Relaxed structures: GeSiCSn

In GeSiCSn, every Ge atom was replaced by Ti, Hf, Ta or Pb. Each began in the structure of GeSiCSn, and the atoms and the lattice relaxed within its symmetry.

GeSiCSn (R3m), relaxed in r2SCAN (our DFT code):
{"group": "R3m", "cell": {"a": 3.735, "c": 18.381}, "sites": [["C", "3a", 0, 0, 0.5088], ["Ge", "3a", 0, 0, 0.9934], ["Si", "3a", 0, 0, 0.6115], ["Sn", "3a", 0, 0, 0.1364]]}

GeSiCSn (R3m), relaxed in AM05 (VASP):
{"group": "R3m", "cell": {"a": 3.725, "c": 18.359}, "sites": [["C", "3a", 0, 0, 0.5084], ["Ge", "3a", 0, 0, 0.9937], ["Si", "3a", 0, 0, 0.6113], ["Sn", "3a", 0, 0, 0.1367]]}

GeSiCSn (R3m), relaxed in TM (VASP):
{"group": "R3m", "cell": {"a": 3.714, "c": 18.303}, "sites": [["C", "3a", 0, 0, 0.4916], ["Ge", "3a", 0, 0, 0.0062], ["Si", "3a", 0, 0, 0.3887], ["Sn", "3a", 0, 0, 0.8635]]}

GeSiCSn (R3m), relaxed in HSE06 (our DFT code):
{"group": "R3m", "cell": {"a": 3.727, "c": 18.36}, "sites": [["C", "3a", 0, 0, 0.5084], ["Ge", "3a", 0, 0, 0.9936], ["Si", "3a", 0, 0, 0.6112], ["Sn", "3a", 0, 0, 0.1367]]}

GeSiCSn (R3m), relaxed in LDA (CP2K):
{"group": "R3m", "cell": {"a": 3.679, "c": 18.126}, "sites": [["C", "3a", 0, 0, 0.5083], ["Ge", "3a", 0, 0, 0.9939], ["Si", "3a", 0, 0, 0.6116], ["Sn", "3a", 0, 0, 0.1362]]}

TiSiCSn (R3m), spin-polarized, unstable to distortion according to a learned potential, relaxed in r2SCAN (our DFT code):
{"group": "R3m", "cell": {"a": 3.346, "c": 22.399}, "sites": [["C", "3a", 0, 0, 0.4865], ["Si", "3a", 0, 0, 0.4071], ["Sn", "3a", 0, 0, 0.864], ["Ti", "3a", 0, 0, 0.9924]]}

TiSiCSn (R3m), spin-polarized, unstable to distortion according to a learned potential, relaxed in PBEsol (our DFT code):
{"group": "R3m", "cell": {"a": 3.266, "c": 22.523}, "sites": [["C", "3a", 0, 0, 0.4864], ["Si", "3a", 0, 0, 0.4074], ["Sn", "3a", 0, 0, 0.865], ["Ti", "3a", 0, 0, 0.9913]]}

TiSiCSn (R3m), spin-polarized, unstable to distortion according to a learned potential, relaxed in AM05 (VASP):
{"group": "R3m", "cell": {"a": 3.256, "c": 22.565}, "sites": [["C", "3a", 0, 0, 0.5136], ["Si", "3a", 0, 0, 0.5925], ["Sn", "3a", 0, 0, 0.1351], ["Ti", "3a", 0, 0, 0.0088]]}

TiSiCSn (R3m), spin-polarized, unstable to distortion according to a learned potential, relaxed in TM (VASP):
{"group": "R3m", "cell": {"a": 3.241, "c": 22.676}, "sites": [["C", "3a", 0, 0, 0.514], ["Si", "3a", 0, 0, 0.5923], ["Sn", "3a", 0, 0, 0.1344], ["Ti", "3a", 0, 0, 0.0092]]}

TiSiCSn (R3m), spin-polarized, unstable to distortion according to a learned potential, relaxed in HSE06 (our DFT code):
{"group": "R3m", "cell": {"a": 3.33, "c": 22.401}, "sites": [["C", "3a", 0, 0, 0.5132], ["Si", "3a", 0, 0, 0.5925], ["Sn", "3a", 0, 0, 0.1363], ["Ti", "3a", 0, 0, 0.008]]}

HfSiCSn (R3m), unstable to distortion according to a learned potential, relaxed in r2SCAN (our DFT code):
{"group": "R3m", "cell": {"a": 3.335, "c": 23.408}, "sites": [["C", "3a", 0, 0, 0.5132], ["Hf", "3a", 0, 0, 0.0096], ["Si", "3a", 0, 0, 0.5892], ["Sn", "3a", 0, 0, 0.1381]]}

HfSiCSn (R3m), unstable to distortion according to a learned potential, relaxed in PBEsol (our DFT code):
{"group": "R3m", "cell": {"a": 3.303, "c": 23.336}, "sites": [["C", "3a", 0, 0, 0.4868], ["Hf", "3a", 0, 0, 0.9903], ["Si", "3a", 0, 0, 0.4105], ["Sn", "3a", 0, 0, 0.8625]]}

HfSiCSn (R3m), unstable to distortion according to a learned potential, relaxed in AM05 (VASP):
{"group": "R3m", "cell": {"a": 3.296, "c": 23.335}, "sites": [["C", "3a", 0, 0, 0.5131], ["Hf", "3a", 0, 0, 0.0098], ["Si", "3a", 0, 0, 0.5895], ["Sn", "3a", 0, 0, 0.1376]]}

HfSiCSn (R3m), unstable to distortion according to a learned potential, relaxed in TM (VASP):
{"group": "R3m", "cell": {"a": 3.291, "c": 23.362}, "sites": [["C", "3a", 0, 0, 0.5135], ["Hf", "3a", 0, 0, 0.0099], ["Si", "3a", 0, 0, 0.5896], ["Sn", "3a", 0, 0, 0.1371]]}

HfSiCSn (R3m), unstable to distortion according to a learned potential, relaxed in HSE06 (our DFT code):
{"group": "R3m", "cell": {"a": 3.33, "c": 23.417}, "sites": [["C", "3a", 0, 0, 0.4871], ["Hf", "3a", 0, 0, 0.9903], ["Si", "3a", 0, 0, 0.4112], ["Sn", "3a", 0, 0, 0.8615]]}

TaSiCSn (R3m), unstable to distortion according to a learned potential, relaxed in r2SCAN (our DFT code):
{"group": "R3m", "cell": {"a": 3.25, "c": 22.717}, "sites": [["C", "3a", 0, 0, 0.5139], ["Si", "3a", 0, 0, 0.5918], ["Sn", "3a", 0, 0, 0.135], ["Ta", "3a", 0, 0, 0.0093]]}

TaSiCSn (R3m), unstable to distortion according to a learned potential, relaxed in PBEsol (our DFT code):
{"group": "R3m", "cell": {"a": 3.217, "c": 22.735}, "sites": [["C", "3a", 0, 0, 0.5142], ["Si", "3a", 0, 0, 0.5922], ["Sn", "3a", 0, 0, 0.1342], ["Ta", "3a", 0, 0, 0.0095]]}

TaSiCSn (R3m), unstable to distortion according to a learned potential, relaxed in AM05 (VASP):
{"group": "R3m", "cell": {"a": 3.207, "c": 22.746}, "sites": [["C", "3a", 0, 0, 0.5141], ["Si", "3a", 0, 0, 0.5922], ["Sn", "3a", 0, 0, 0.134], ["Ta", "3a", 0, 0, 0.0096]]}

TaSiCSn (R3m), unstable to distortion according to a learned potential, relaxed in TM (VASP):
{"group": "R3m", "cell": {"a": 3.199, "c": 22.854}, "sites": [["C", "3a", 0, 0, 0.5146], ["Si", "3a", 0, 0, 0.5921], ["Sn", "3a", 0, 0, 0.1336], ["Ta", "3a", 0, 0, 0.0097]]}

TaSiCSn (R3m), unstable to distortion according to a learned potential, relaxed in HSE06 (our DFT code):
{"group": "R3m", "cell": {"a": 3.233, "c": 22.748}, "sites": [["C", "3a", 0, 0, 0.4862], ["Si", "3a", 0, 0, 0.4089], ["Sn", "3a", 0, 0, 0.8648], ["Ta", "3a", 0, 0, 0.9901]]}

PbSiCSn (R3m), unstable to distortion according to a learned potential, relaxed in r2SCAN (our DFT code):
{"group": "R3m", "cell": {"a": 3.45, "c": 26.038}, "sites": [["C", "3a", 0, 0, 0.5096], ["Pb", "3a", 0, 0, 0.021], ["Si", "3a", 0, 0, 0.5782], ["Sn", "3a", 0, 0, 0.1412]]}

PbSiCSn (R3m), unstable to distortion according to a learned potential, relaxed in PBEsol (our DFT code):
{"group": "R3m", "cell": {"a": 3.42, "c": 25.617}, "sites": [["C", "3a", 0, 0, 0.4899], ["Pb", "3a", 0, 0, 0.9811], ["Si", "3a", 0, 0, 0.4199], ["Sn", "3a", 0, 0, 0.8591]]}

PbSiCSn (R3m), unstable to distortion according to a learned potential, relaxed in AM05 (VASP):
{"group": "R3m", "cell": {"a": 3.419, "c": 25.629}, "sites": [["C", "3a", 0, 0, 0.4899], ["Pb", "3a", 0, 0, 0.9813], ["Si", "3a", 0, 0, 0.4199], ["Sn", "3a", 0, 0, 0.859]]}

PbSiCSn (R3m), unstable to distortion according to a learned potential, relaxed in TM (VASP):
{"group": "R3m", "cell": {"a": 3.411, "c": 25.676}, "sites": [["C", "3a", 0, 0, 0.5103], ["Pb", "3a", 0, 0, 0.0192], ["Si", "3a", 0, 0, 0.5799], ["Sn", "3a", 0, 0, 0.1406]]}

PbSiCSn (R3m), unstable to distortion according to a learned potential, relaxed in HSE06 (our DFT code):
{"group": "R3m", "cell": {"a": 3.443, "c": 25.822}, "sites": [["C", "3a", 0, 0, 0.5096], ["Pb", "3a", 0, 0, 0.0204], ["Si", "3a", 0, 0, 0.5787], ["Sn", "3a", 0, 0, 0.1413]]}

PbSiCSn (R3m), unstable to distortion according to a learned potential, relaxed in LDA (CP2K):
{"group": "R3m", "cell": {"a": 3.376, "c": 25.334}, "sites": [["C", "3a", 0, 0, 0.4911], ["Pb", "3a", 0, 0, 0.979], ["Si", "3a", 0, 0, 0.4206], ["Sn", "3a", 0, 0, 0.8594]]}

HfSiCSn (R3m), held on the lattice of GeSiCSn, relaxed in r2SCAN (our DFT code):
{"group": "R3m", "cell": {"a": 3.735, "c": 18.382}, "sites": [["C", "3a", 0, 0, 0.5021], ["Hf", "3a", 0, 0, 0.0007], ["Si", "3a", 0, 0, 0.6013], ["Sn", "3a", 0, 0, 0.1459]]}

HfSiCSn (R3m), held on the lattice of GeSiCSn, relaxed in PBEsol (our DFT code):
{"group": "R3m", "cell": {"a": 3.725, "c": 18.36}, "sites": [["C", "3a", 0, 0, 0.501], ["Hf", "3a", 0, 0, 0.9975], ["Si", "3a", 0, 0, 0.4008], ["Sn", "3a", 0, 0, 0.8508]]}

HfSiCSn (R3m), held on the lattice of GeSiCSn, relaxed in HSE06 (our DFT code):
{"group": "R3m", "cell": {"a": 3.727, "c": 18.36}, "sites": [["C", "3a", 0, 0, 0.4984], ["Hf", "3a", 0, 0, 0.9991], ["Si", "3a", 0, 0, 0.3989], ["Sn", "3a", 0, 0, 0.8535]]}
